Computed properties of HoCoCd2Ga3 (P-4m2)

The starting structure is that of HoCoGa5 (P4/mmm), with 2/5 of the Ga replaced by Cd in one ordered arrangement.

PBE: plane-wave DFT (VASP), gave the structure
MACE-MPA-0: machine-learned potential, relaxed for itself

Computing times, on virtual CPUs of a shared server
Method | k-points | One run
PBE (VASP) | 8×8×5 | 6 min on 16 CPUs
MACE-MPA-0 | n/a | under 1 s on 1 CPU
One run is the wall time to compute the 7-atom cell from scratch, at fixed geometry with those k-points, plus any analysis of its bands, orbitals and charges, which differs between methods.

The density of states is a broadened average over interpolated bands, and can be 20% or more from the value at the Fermi level itself. PBE: Without U the 4f levels lie too near the Fermi level. The spins were started parallel, and another order may lie lower.

The crystal is tetragonal (P-4m2). Its primitive cell in fractional coordinates:
a, b, c = 4.364, 4.364, 7.176 Å; α, β, γ = 90°, 90°, 90°
Co 0 0 0.5
Ga 0.5 0.5 0
Ga 0 0.5 0.3153
Ga 0.5 0 0.6847
Cd 0.5 0 0.2992
Cd 0 0.5 0.7008
Ho 0 0 0

At 0 K, MACE-MPA-0 finds no imaginary vibration in a supercell of 28 atoms.

Property | PBE | MACE-MPA-0
Formation energy (eV/atom) | n/a | −0.245
Spin moment per atom (μB) | 0.53 | n/a
Volume per atom (Å³) | 19.52 | 19.48
Bulk modulus (GPa) | n/a | 74
Density of states at E_F (states/eV per atom) | 0.82 | n/a

It has no band gap in PBE, and the states at the Fermi level are mainly Ho f and Co d.